Relaxed structures: ZrTiGe2Si2

Biaxial strain was applied to ZrTiGe2Si2 in the (001) plane. Positive strain is tensile. Indices refer to the conventional cell of the ordered crystal (F222). The atoms and the rest of the lattice relaxed, so that the only stress is the imposed one.

ZrTiGe2Si2 (F222), -1.5% biaxial strain in the (001) plane, relaxed in PBE (VASP):
{"group": "F222", "cell": {"a": 4.994, "b": 8.556, "c": 8.979}, "sites": [["Ge", "8f", 0, 0.1603, 0], ["Si", "8i", 0.25, 0.0876, 0.25], ["Ti", "4b", 0, 0, 0.5], ["Zr", "4d", 0.25, 0.25, 0.75]]}

ZrTiGe2Si2 (F222), -0.75% biaxial strain in the (001) plane, relaxed in PBE (VASP):
{"group": "F222", "cell": {"a": 5.032, "b": 8.621, "c": 8.959}, "sites": [["Ge", "8f", 0, 0.1603, 0], ["Si", "8i", 0.25, 0.0873, 0.25], ["Ti", "4b", 0, 0, 0.5], ["Zr", "4d", 0.25, 0.25, 0.75]]}

ZrTiGe2Si2 (F222), +0.75% biaxial strain in the (001) plane, relaxed in PBE (VASP):
{"group": "F222", "cell": {"a": 5.108, "b": 8.751, "c": 8.919}, "sites": [["Ge", "8f", 0, 0.1603, 0], ["Si", "8i", 0.25, 0.0866, 0.25], ["Ti", "4b", 0, 0, 0.5], ["Zr", "4d", 0.25, 0.25, 0.75]]}

ZrTiGe2Si2 (F222), +1.5% biaxial strain in the (001) plane, relaxed in PBE (VASP):
{"group": "F222", "cell": {"a": 5.146, "b": 8.816, "c": 8.899}, "sites": [["Ge", "8f", 0, 0.1603, 0], ["Si", "8i", 0.25, 0.0861, 0.25], ["Ti", "4b", 0, 0, 0.5], ["Zr", "4d", 0.25, 0.25, 0.75]]}

ZrTiGe2Si2 (F222), +1.5% biaxial strain in the (001) plane, other dimensions held, relaxed in PBE (VASP):
{"group": "F222", "cell": {"a": 5.146, "b": 8.816, "c": 8.939}, "sites": [["Ge", "8f", 0, 0.1603, 0], ["Si", "8i", 0.25, 0.0863, 0.25], ["Ti", "4b", 0, 0, 0.5], ["Zr", "4d", 0.25, 0.25, 0.75]]}
